Relaxed structures: CdHgZn5Te7

In CdHgZn5Te7, every Te atom was replaced by O, S or Se. Each began in the structure of CdHgZn5Te7, and the atoms and the lattice relaxed within its symmetry.

CdHgZn5Te7 (R3m), relaxed in r2SCAN+D4:
{"group": "R3m", "cell": {"a": 4.387, "c": 75.692}, "sites": [["Cd", "3a", 0, 0, 0.9283], ["Hg", "3a", 0, 0, 0.7844], ["Te", "3a", 0, 0, 0.035], ["Te", "3a", 0, 0, 0.1787], ["Te", "3a", 0, 0, 0.3224], ["Te", "3a", 0, 0, 0.4663], ["Te", "3a", 0, 0, 0.6099], ["Te", "3a", 0, 0, 0.7475], ["Te", "3a", 0, 0, 0.8913], ["Zn", "3a", 0, 0, 0.0699], ["Zn", "3a", 0, 0, 0.2135], ["Zn", "3a", 0, 0, 0.3572], ["Zn", "3a", 0, 0, 0.501], ["Zn", "3a", 0, 0, 0.6447]]}

CdHgZn5Te7 (R3m), relaxed in CAM-B3LYP:
{"group": "R3m", "cell": {"a": 4.427, "c": 76.302}, "sites": [["Cd", "3a", 0, 0, 0.0715], ["Hg", "3a", 0, 0, 0.2153], ["Te", "3a", 0, 0, 0.1086], ["Te", "3a", 0, 0, 0.2522], ["Te", "3a", 0, 0, 0.3904], ["Te", "3a", 0, 0, 0.534], ["Te", "3a", 0, 0, 0.6777], ["Te", "3a", 0, 0, 0.8214], ["Te", "3a", 0, 0, 0.9649], ["Zn", "3a", 0, 0, 0.3555], ["Zn", "3a", 0, 0, 0.4992], ["Zn", "3a", 0, 0, 0.6428], ["Zn", "3a", 0, 0, 0.7865], ["Zn", "3a", 0, 0, 0.93]]}

CdHgZn5Te7 (R3m), relaxed in HSE06:
{"group": "R3m", "cell": {"a": 4.425, "c": 76.189}, "sites": [["Cd", "3a", 0, 0, 0.0716], ["Hg", "3a", 0, 0, 0.2153], ["Te", "3a", 0, 0, 0.1087], ["Te", "3a", 0, 0, 0.2522], ["Te", "3a", 0, 0, 0.3903], ["Te", "3a", 0, 0, 0.534], ["Te", "3a", 0, 0, 0.6777], ["Te", "3a", 0, 0, 0.8214], ["Te", "3a", 0, 0, 0.9649], ["Zn", "3a", 0, 0, 0.3554], ["Zn", "3a", 0, 0, 0.4992], ["Zn", "3a", 0, 0, 0.6428], ["Zn", "3a", 0, 0, 0.7865], ["Zn", "3a", 0, 0, 0.9299]]}

CdHgZn5O7 (R3m), relaxed in PBEsol:
{"group": "R3m", "cell": {"a": 3.277, "c": 58.564}, "sites": [["Cd", "3a", 0, 0, 0.9283], ["Hg", "3a", 0, 0, 0.7824], ["O", "3a", 0, 0, 0.0339], ["O", "3a", 0, 0, 0.1801], ["O", "3a", 0, 0, 0.3229], ["O", "3a", 0, 0, 0.4696], ["O", "3a", 0, 0, 0.6123], ["O", "3a", 0, 0, 0.7445], ["O", "3a", 0, 0, 0.8911], ["Zn", "3a", 0, 0, 0.0673], ["Zn", "3a", 0, 0, 0.2135], ["Zn", "3a", 0, 0, 0.3562], ["Zn", "3a", 0, 0, 0.5024], ["Zn", "3a", 0, 0, 0.6453]]}

CdHgZn5O7 (R3m), relaxed in r2SCAN+D4:
{"group": "R3m", "cell": {"a": 3.271, "c": 58.569}, "sites": [["Cd", "3a", 0, 0, 0.0717], ["Hg", "3a", 0, 0, 0.2176], ["O", "3a", 0, 0, 0.1089], ["O", "3a", 0, 0, 0.2556], ["O", "3a", 0, 0, 0.3876], ["O", "3a", 0, 0, 0.5303], ["O", "3a", 0, 0, 0.677], ["O", "3a", 0, 0, 0.8198], ["O", "3a", 0, 0, 0.9661], ["Zn", "3a", 0, 0, 0.3547], ["Zn", "3a", 0, 0, 0.4976], ["Zn", "3a", 0, 0, 0.6438], ["Zn", "3a", 0, 0, 0.7866], ["Zn", "3a", 0, 0, 0.9328]]}

CdHgZn5O7 (R3m), relaxed in CAM-B3LYP:
{"group": "R3m", "cell": {"a": 3.304, "c": 58.393}, "sites": [["Cd", "3a", 0, 0, 0.9286], ["Hg", "3a", 0, 0, 0.783], ["O", "3a", 0, 0, 0.034], ["O", "3a", 0, 0, 0.1799], ["O", "3a", 0, 0, 0.3228], ["O", "3a", 0, 0, 0.4691], ["O", "3a", 0, 0, 0.6119], ["O", "3a", 0, 0, 0.745], ["O", "3a", 0, 0, 0.8912], ["Zn", "3a", 0, 0, 0.0675], ["Zn", "3a", 0, 0, 0.2134], ["Zn", "3a", 0, 0, 0.3563], ["Zn", "3a", 0, 0, 0.5023], ["Zn", "3a", 0, 0, 0.6451]]}

CdHgZn5O7 (R3m), relaxed in HSE06:
{"group": "R3m", "cell": {"a": 3.304, "c": 58.52}, "sites": [["Cd", "3a", 0, 0, 0.9285], ["Hg", "3a", 0, 0, 0.7829], ["O", "3a", 0, 0, 0.034], ["O", "3a", 0, 0, 0.1799], ["O", "3a", 0, 0, 0.3228], ["O", "3a", 0, 0, 0.4691], ["O", "3a", 0, 0, 0.6119], ["O", "3a", 0, 0, 0.7449], ["O", "3a", 0, 0, 0.8912], ["Zn", "3a", 0, 0, 0.0676], ["Zn", "3a", 0, 0, 0.2134], ["Zn", "3a", 0, 0, 0.3563], ["Zn", "3a", 0, 0, 0.5023], ["Zn", "3a", 0, 0, 0.6452]]}

CdHgZn5S7 (R3m), relaxed in PBEsol:
{"group": "R3m", "cell": {"a": 3.87, "c": 67.198}, "sites": [["Cd", "3a", 0, 0, 0.0716], ["Hg", "3a", 0, 0, 0.2162], ["S", "3a", 0, 0, 0.1089], ["S", "3a", 0, 0, 0.2533], ["S", "3a", 0, 0, 0.3893], ["S", "3a", 0, 0, 0.5328], ["S", "3a", 0, 0, 0.6775], ["S", "3a", 0, 0, 0.821], ["S", "3a", 0, 0, 0.9654], ["Zn", "3a", 0, 0, 0.355], ["Zn", "3a", 0, 0, 0.4986], ["Zn", "3a", 0, 0, 0.643], ["Zn", "3a", 0, 0, 0.7866], ["Zn", "3a", 0, 0, 0.9308]]}

CdHgZn5S7 (R3m), relaxed in r2SCAN+D4:
{"group": "R3m", "cell": {"a": 3.878, "c": 67.522}, "sites": [["Cd", "3a", 0, 0, 0.0717], ["Hg", "3a", 0, 0, 0.2163], ["S", "3a", 0, 0, 0.1089], ["S", "3a", 0, 0, 0.2535], ["S", "3a", 0, 0, 0.3892], ["S", "3a", 0, 0, 0.5327], ["S", "3a", 0, 0, 0.6774], ["S", "3a", 0, 0, 0.821], ["S", "3a", 0, 0, 0.9654], ["Zn", "3a", 0, 0, 0.3549], ["Zn", "3a", 0, 0, 0.4985], ["Zn", "3a", 0, 0, 0.643], ["Zn", "3a", 0, 0, 0.7866], ["Zn", "3a", 0, 0, 0.931]]}

CdHgZn5S7 (R3m), relaxed in CAM-B3LYP:
{"group": "R3m", "cell": {"a": 3.926, "c": 67.989}, "sites": [["Cd", "3a", 0, 0, 0.0715], ["Hg", "3a", 0, 0, 0.2159], ["S", "3a", 0, 0, 0.1088], ["S", "3a", 0, 0, 0.2531], ["S", "3a", 0, 0, 0.3896], ["S", "3a", 0, 0, 0.5331], ["S", "3a", 0, 0, 0.6775], ["S", "3a", 0, 0, 0.8211], ["S", "3a", 0, 0, 0.9653], ["Zn", "3a", 0, 0, 0.3552], ["Zn", "3a", 0, 0, 0.4987], ["Zn", "3a", 0, 0, 0.643], ["Zn", "3a", 0, 0, 0.7866], ["Zn", "3a", 0, 0, 0.9307]]}

CdHgZn5S7 (R3m), relaxed in HSE06:
{"group": "R3m", "cell": {"a": 3.921, "c": 67.871}, "sites": [["Cd", "3a", 0, 0, 0.0715], ["Hg", "3a", 0, 0, 0.2159], ["S", "3a", 0, 0, 0.1088], ["S", "3a", 0, 0, 0.2531], ["S", "3a", 0, 0, 0.3896], ["S", "3a", 0, 0, 0.5331], ["S", "3a", 0, 0, 0.6775], ["S", "3a", 0, 0, 0.8212], ["S", "3a", 0, 0, 0.9653], ["Zn", "3a", 0, 0, 0.3551], ["Zn", "3a", 0, 0, 0.4987], ["Zn", "3a", 0, 0, 0.643], ["Zn", "3a", 0, 0, 0.7866], ["Zn", "3a", 0, 0, 0.9307]]}

CdHgZn5Se7 (R3m), relaxed in PBEsol:
{"group": "R3m", "cell": {"a": 4.067, "c": 70.372}, "sites": [["Cd", "3a", 0, 0, 0.0716], ["Hg", "3a", 0, 0, 0.2159], ["Se", "3a", 0, 0, 0.1088], ["Se", "3a", 0, 0, 0.2531], ["Se", "3a", 0, 0, 0.3897], ["Se", "3a", 0, 0, 0.5331], ["Se", "3a", 0, 0, 0.6776], ["Se", "3a", 0, 0, 0.8211], ["Se", "3a", 0, 0, 0.9653], ["Zn", "3a", 0, 0, 0.3551], ["Zn", "3a", 0, 0, 0.4986], ["Zn", "3a", 0, 0, 0.6429], ["Zn", "3a", 0, 0, 0.7865], ["Zn", "3a", 0, 0, 0.9306]]}

CdHgZn5Se7 (R3m), relaxed in r2SCAN+D4:
{"group": "R3m", "cell": {"a": 4.074, "c": 70.657}, "sites": [["Cd", "3a", 0, 0, 0.0716], ["Hg", "3a", 0, 0, 0.2161], ["Se", "3a", 0, 0, 0.1088], ["Se", "3a", 0, 0, 0.2532], ["Se", "3a", 0, 0, 0.3895], ["Se", "3a", 0, 0, 0.533], ["Se", "3a", 0, 0, 0.6775], ["Se", "3a", 0, 0, 0.8211], ["Se", "3a", 0, 0, 0.9653], ["Zn", "3a", 0, 0, 0.3551], ["Zn", "3a", 0, 0, 0.4986], ["Zn", "3a", 0, 0, 0.643], ["Zn", "3a", 0, 0, 0.7865], ["Zn", "3a", 0, 0, 0.9307]]}

CdHgZn5Se7 (R3m), relaxed in CAM-B3LYP:
{"group": "R3m", "cell": {"a": 4.116, "c": 71.134}, "sites": [["Cd", "3a", 0, 0, 0.0715], ["Hg", "3a", 0, 0, 0.2157], ["Se", "3a", 0, 0, 0.1087], ["Se", "3a", 0, 0, 0.2528], ["Se", "3a", 0, 0, 0.3899], ["Se", "3a", 0, 0, 0.5334], ["Se", "3a", 0, 0, 0.6776], ["Se", "3a", 0, 0, 0.8212], ["Se", "3a", 0, 0, 0.9652], ["Zn", "3a", 0, 0, 0.3553], ["Zn", "3a", 0, 0, 0.4988], ["Zn", "3a", 0, 0, 0.643], ["Zn", "3a", 0, 0, 0.7865], ["Zn", "3a", 0, 0, 0.9305]]}

CdHgZn5Se7 (R3m), relaxed in HSE06:
{"group": "R3m", "cell": {"a": 4.115, "c": 71.061}, "sites": [["Cd", "3a", 0, 0, 0.0715], ["Hg", "3a", 0, 0, 0.2157], ["Se", "3a", 0, 0, 0.1087], ["Se", "3a", 0, 0, 0.2528], ["Se", "3a", 0, 0, 0.3898], ["Se", "3a", 0, 0, 0.5334], ["Se", "3a", 0, 0, 0.6776], ["Se", "3a", 0, 0, 0.8212], ["Se", "3a", 0, 0, 0.9652], ["Zn", "3a", 0, 0, 0.3552], ["Zn", "3a", 0, 0, 0.4988], ["Zn", "3a", 0, 0, 0.6429], ["Zn", "3a", 0, 0, 0.7865], ["Zn", "3a", 0, 0, 0.9304]]}
